Relaxed structures: Be2SeTe

Biaxial strain was applied to Be2SeTe in the (100) plane. Positive strain is tensile. The atoms and the rest of the lattice relaxed, so that the only stress is the imposed one.

Be2SeTe (I-42d), relaxed in vdW-DF-cx (VASP):
{"group": "I-42d", "cell": {"a": 5.409, "c": 10.801}, "sites": [["Be", "8d", 0.2218, 0.75, 0.625], ["Se", "4b", 0, 0, 0.5], ["Te", "4a", 0, 0, 0]]}

Be2SeTe (I-42d), relaxed in r2SCAN+D3(BJ) (our DFT code):
{"group": "I-42d", "cell": {"a": 5.38, "c": 10.747}, "sites": [["Be", "8d", 0.2219, 0.75, 0.625], ["Se", "4b", 0, 0, 0.5], ["Te", "4a", 0, 0, 0]]}

Be2SeTe (I-42d), relaxed in OFR2 (VASP):
{"group": "I-42d", "cell": {"a": 5.396, "c": 10.778}, "sites": [["Be", "8d", 0.2223, 0.75, 0.625], ["Se", "4b", 0, 0, 0.5], ["Te", "4a", 0, 0, 0]]}

Be2SeTe (I-42d), +0.75% biaxial strain in the (100) plane, relaxed in r2SCAN (our DFT code):
{"group": "I2_12_12_1", "cell": {"a": 5.381, "b": 5.453, "c": 10.893}, "sites": [["Be", "4a", 0.2222, 0, 0.25], ["Be", "4b", 0.25, 0.4724, 0], ["Se", "4c", 0, 0.25, 0.1249], ["Te", "4c", 0, 0.25, 0.6251]]}

Be2SeTe (I-42d), +0.75% biaxial strain in the (100) plane, relaxed in PBEsol (our DFT code):
{"group": "I2_12_12_1", "cell": {"a": 5.337, "b": 5.41, "c": 10.802}, "sites": [["Be", "4a", 0.2218, 0, 0.25], ["Be", "4b", 0.25, 0.4721, 0], ["Se", "4c", 0, 0.25, 0.1249], ["Te", "4c", 0, 0.25, 0.6251]]}

Be2SeTe (I-42d), +0.75% biaxial strain in the (100) plane, relaxed in vdW-DF-cx (VASP):
{"group": "I2_12_12_1", "cell": {"a": 5.375, "b": 5.45, "c": 10.882}, "sites": [["Be", "4a", 0.2217, 0, 0.25], ["Be", "4b", 0.25, 0.472, 0], ["Se", "4c", 0, 0.25, 0.1249], ["Te", "4c", 0, 0.25, 0.6251]]}

Be2SeTe (I-42d), +0.75% biaxial strain in the (100) plane, relaxed in OFR2 (VASP):
{"group": "I2_12_12_1", "cell": {"a": 5.363, "b": 5.437, "c": 10.859}, "sites": [["Be", "4a", 0.2223, 0, 0.25], ["Be", "4b", 0.25, 0.4725, 0], ["Se", "4c", 0, 0.25, 0.1249], ["Te", "4c", 0, 0.25, 0.6251]]}

Be2SeTe (I-42d), +1.5% biaxial strain in the (100) plane, relaxed in r2SCAN (our DFT code):
{"group": "I2_12_12_1", "cell": {"a": 5.35, "b": 5.494, "c": 10.975}, "sites": [["Be", "4a", 0.2222, 0, 0.25], ["Be", "4b", 0.25, 0.4726, 0], ["Se", "4c", 0, 0.25, 0.1249], ["Te", "4c", 0, 0.25, 0.6251]]}

Be2SeTe (I-42d), +1.5% biaxial strain in the (100) plane, relaxed in PBEsol (our DFT code):
{"group": "I2_12_12_1", "cell": {"a": 5.303, "b": 5.45, "c": 10.883}, "sites": [["Be", "4a", 0.2217, 0, 0.25], ["Be", "4b", 0.25, 0.4723, 0], ["Se", "4c", 0, 0.25, 0.1249], ["Te", "4c", 0, 0.25, 0.6251]]}

Be2SeTe (I-42d), +1.5% biaxial strain in the (100) plane, relaxed in vdW-DF-cx (VASP):
{"group": "I2_12_12_1", "cell": {"a": 5.341, "b": 5.49, "c": 10.963}, "sites": [["Be", "4a", 0.2217, 0, 0.25], ["Be", "4b", 0.25, 0.4723, 0], ["Se", "4c", 0, 0.25, 0.1249], ["Te", "4c", 0, 0.25, 0.6251]]}

Be2SeTe (I-42d), +1.5% biaxial strain in the (100) plane, relaxed in OFR2 (VASP):
{"group": "I2_12_12_1", "cell": {"a": 5.33, "b": 5.477, "c": 10.94}, "sites": [["Be", "4a", 0.2223, 0, 0.25], ["Be", "4b", 0.25, 0.4727, 0], ["Se", "4c", 0, 0.25, 0.1249], ["Te", "4c", 0, 0.25, 0.6251]]}

Be2SeTe (I-42d), +2.25% biaxial strain in the (100) plane, relaxed in r2SCAN (our DFT code):
{"group": "I2_12_12_1", "cell": {"a": 5.317, "b": 5.535, "c": 11.056}, "sites": [["Be", "4a", 0.2222, 0, 0.25], ["Be", "4b", 0.25, 0.4727, 0], ["Se", "4c", 0, 0.25, 0.1248], ["Te", "4c", 0, 0.25, 0.6252]]}

Be2SeTe (I-42d), +2.25% biaxial strain in the (100) plane, relaxed in PBEsol (our DFT code):
{"group": "I2_12_12_1", "cell": {"a": 5.269, "b": 5.49, "c": 10.963}, "sites": [["Be", "4a", 0.2217, 0, 0.25], ["Be", "4b", 0.25, 0.4725, 0], ["Se", "4c", 0, 0.25, 0.1248], ["Te", "4c", 0, 0.25, 0.6252]]}

Be2SeTe (I-42d), +2.25% biaxial strain in the (100) plane, relaxed in vdW-DF-cx (VASP):
{"group": "I2_12_12_1", "cell": {"a": 5.305, "b": 5.531, "c": 11.044}, "sites": [["Be", "4a", 0.2217, 0, 0.25], ["Be", "4b", 0.25, 0.4725, 0], ["Se", "4c", 0, 0.25, 0.1248], ["Te", "4c", 0, 0.25, 0.6252]]}

Be2SeTe (I-42d), +2.25% biaxial strain in the (100) plane, relaxed in r2SCAN+D3(BJ) (our DFT code):
{"group": "I2_12_12_1", "cell": {"a": 5.283, "b": 5.501, "c": 10.989}, "sites": [["Be", "4a", 0.2219, 0, 0.25], ["Be", "4b", 0.25, 0.4726, 0], ["Se", "4c", 0, 0.25, 0.1248], ["Te", "4c", 0, 0.25, 0.6252]]}

Be2SeTe (I-42d), +2.25% biaxial strain in the (100) plane, relaxed in OFR2 (VASP):
{"group": "I2_12_12_1", "cell": {"a": 5.295, "b": 5.518, "c": 11.021}, "sites": [["Be", "4a", 0.2223, 0, 0.25], ["Be", "4b", 0.25, 0.4729, 0], ["Se", "4c", 0, 0.25, 0.1248], ["Te", "4c", 0, 0.25, 0.6252]]}

Be2SeTe (I-42d), +2.25% biaxial strain in the (100) plane, other dimensions held, relaxed in r2SCAN (our DFT code):
{"group": "I2_12_12_1", "cell": {"a": 5.413, "b": 5.535, "c": 11.056}, "sites": [["Be", "4a", 0.2227, 0, 0.25], ["Be", "4b", 0.25, 0.4729, 0], ["Se", "4c", 0, 0.25, 0.1249], ["Te", "4c", 0, 0.25, 0.6251]]}

Be2SeTe (I-42d), +2.25% biaxial strain in the (100) plane, other dimensions held, relaxed in PBEsol (our DFT code):
{"group": "I2_12_12_1", "cell": {"a": 5.37, "b": 5.49, "c": 10.963}, "sites": [["Be", "4a", 0.2222, 0, 0.25], ["Be", "4b", 0.25, 0.4726, 0], ["Se", "4c", 0, 0.25, 0.1249], ["Te", "4c", 0, 0.25, 0.6251]]}

Be2SeTe (I-42d), +2.25% biaxial strain in the (100) plane, other dimensions held, relaxed in vdW-DF-cx (VASP):
{"group": "I2_12_12_1", "cell": {"a": 5.409, "b": 5.531, "c": 11.044}, "sites": [["Be", "4a", 0.2222, 0, 0.25], ["Be", "4b", 0.25, 0.4726, 0], ["Se", "4c", 0, 0.25, 0.1249], ["Te", "4c", 0, 0.25, 0.6251]]}

Be2SeTe (I-42d), +2.25% biaxial strain in the (100) plane, other dimensions held, relaxed in OFR2 (VASP):
{"group": "I2_12_12_1", "cell": {"a": 5.396, "b": 5.518, "c": 11.021}, "sites": [["Be", "4a", 0.2228, 0, 0.25], ["Be", "4b", 0.25, 0.473, 0], ["Se", "4c", 0, 0.25, 0.1249], ["Te", "4c", 0, 0.25, 0.6251]]}
